Crystal record: Zr4SiC2 (Cmcm)

The starting structure is a calculated one from the Alexandria database (agm003452877).

We optimised the atoms and lattice with plane-wave r2SCAN, keeping the symmetry. For comparison we relaxed it with the hybrid HSE06 and PBEsol.

Computing times, on virtual CPUs of a shared AMD EPYC server
Method | k-points | One run
r2SCAN | 10×10×3 | 1.8 min on 1 CPU
PBEsol | 10×10×3 | 68 s on 1 CPU
r2SCAN+SOC | 10×10×3 | 2.3 min on 2 CPUs
HSE06 | 10×10×3 | 49 s on 12 CPUs
One run is the wall time to compute the 14-atom cell from scratch, at fixed geometry with those k-points, plus any analysis of its bands, orbitals and charges, which differs between methods.

The formation energy's elemental references include diamond-cubic C. HSE06 tends to make a metal's bands too wide and its moments too large, so a GGA is often nearer to measurement. The density of states is a broadened average over interpolated bands, and can be 20% or more from the value at the Fermi level itself.

data_Zr4SiC2
_symmetry_space_group_name_H-M 'Cmcm'
_symmetry_Int_Tables_number 63
_cell_length_a 3.443
_cell_length_b 11.248
_cell_length_c 11.707
_cell_angle_alpha 90
_cell_angle_beta 90
_cell_angle_gamma 90
loop_
_atom_site_label
_atom_site_fract_x
_atom_site_fract_y
_atom_site_fract_z
C1 0 0.6363 0.0612
Si1 0 0.1081 0.75
Zr1 0 0 0
Zr2 0 0.5716 0.25
Zr3 0 0.2646 0.1089

Property | Method and value
Formation energy (eV/atom) | r2SCAN gives −0.931, HSE06 gives −0.926, PBEsol gives −0.869
Volume per atom (Å³) | r2SCAN gives 16.19, HSE06 gives 16.00, PBEsol gives 15.74
Bulk modulus (GPa) | r2SCAN gives 168, PBEsol gives 172
Density of states within 0.4 eV of E_F (states/eV per atom) | r2SCAN gives 0.45, HSE06 gives 0.36, PBEsol gives 0.50
Shear modulus (GPa) | r2SCAN gives 103, PBEsol gives 101
Debye temperature from elasticity (K) | r2SCAN gives 536, PBEsol gives 528

It has no band gap in r2SCAN, and the states at the Fermi level are mainly Zr d. It has none in HSE06 either.

At 0 K, PBEsol finds no imaginary vibration at the zone centre.